Relaxed structures: Zr6AlGaN2

In Zr6AlGaN2, every Zr atom was replaced by Ti, Sn or Hf. Each began in the structure of Zr6AlGaN2, and the atoms and the lattice relaxed within its symmetry.

Ti6AlGaN2 (Amm2), relaxed in PBEsol (Quantum ESPRESSO):
{"group": "Amm2", "cell": {"a": 8.291, "b": 3.057, "c": 10.59}, "sites": [["Al", "2a", 0, 0, 0.2516], ["Ga", "2b", 0.5, 0, 0.7475], ["N", "4c", 0.2512, 0, 0.9997], ["Ti", "2a", 0, 0, 0.9636], ["Ti", "2b", 0.5, 0, 0.0391], ["Ti", "4c", 0.2138, 0, 0.6249], ["Ti", "4c", 0.29, 0, 0.3745]]}

Sn6AlGaN2 (Amm2), unstable to distortion according to a learned potential, relaxed in PBEsol (Quantum ESPRESSO):
{"group": "Amm2", "cell": {"a": 9.87, "b": 3.234, "c": 12.558}, "sites": [["Al", "2a", 0, 0, 0.2606], ["Ga", "2b", 0.5, 0, 0.7376], ["N", "4c", 0.247, 0, 0.0003], ["Sn", "2a", 0, 0, 0.9628], ["Sn", "2b", 0.5, 0, 0.0338], ["Sn", "4c", 0.211, 0, 0.6341], ["Sn", "4c", 0.2875, 0, 0.3682]]}

Hf6AlGaN2 (Amm2), relaxed in PBEsol (Quantum ESPRESSO):
{"group": "Amm2", "cell": {"a": 8.737, "b": 3.301, "c": 11.239}, "sites": [["Al", "2a", 0, 0, 0.2528], ["Ga", "2b", 0.5, 0, 0.7461], ["Hf", "2a", 0, 0, 0.9558], ["Hf", "2b", 0.5, 0, 0.0476], ["Hf", "4c", 0.2067, 0, 0.6277], ["Hf", "4c", 0.2966, 0, 0.3717], ["N", "4c", 0.2517, 0, 0.9995]]}

Ti6AlGaN2 (Amm2), held on the lattice of Zr6AlGaN2, relaxed in r2SCAN (VASP):
{"group": "Amm2", "cell": {"a": 8.913, "b": 3.384, "c": 11.49}, "sites": [["Al", "2a", 0, 0, 0.253], ["Ga", "2b", 0.5, 0, 0.7447], ["N", "4c", 0.2521, 0, 0.9998], ["Ti", "2a", 0, 0, 0.9666], ["Ti", "2b", 0.5, 0, 0.0372], ["Ti", "4c", 0.2146, 0, 0.6142], ["Ti", "4c", 0.2894, 0, 0.3852]]}

Ti6AlGaN2 (Amm2), held on the lattice of Zr6AlGaN2, relaxed in PBEsol (Quantum ESPRESSO):
{"group": "Amm2", "cell": {"a": 8.854, "b": 3.348, "c": 11.391}, "sites": [["Al", "2a", 0, 0, 0.2524], ["Ga", "2b", 0.5, 0, 0.7455], ["N", "4c", 0.2519, 0, 0.9997], ["Ti", "2a", 0, 0, 0.9683], ["Ti", "2b", 0.5, 0, 0.0357], ["Ti", "4c", 0.2162, 0, 0.6136], ["Ti", "4c", 0.2885, 0, 0.3857]]}
